Relaxed structures: Fe2B

In Fe2B, the spins of the Fe atoms were started parallel, alternating in sign from one plane of Fe to the next, or absent. The atoms, the lattice and the sizes of the moments relaxed in each state.

Fe2B (I4/mcm), spins ferromagnetic, relaxed in LDA (VASP):
{"group": "I4/mcm", "cell": {"a": 4.944, "c": 4.042}, "sites": [["B", "4a", 0, 0, 0.25], ["Fe", "8h", 0.1616, 0.3384, 0.5]]}

Fe2B (I4/mcm), spins alternating (001) planes, relaxed in LDA (VASP):
{"group": "I4/mcm", "cell": {"a": 4.937, "c": 4.008}, "sites": [["B", "4a", 0, 0, 0.25], ["Fe", "8h", 0.159, 0.341, 0]]}

Fe2B (I4/mcm), no spin, relaxed in LDA (VASP):
{"group": "I4/mcm", "cell": {"a": 4.897, "c": 4.063}, "sites": [["B", "4a", 0, 0, 0.25], ["Fe", "8h", 0.161, 0.339, 0.5]]}
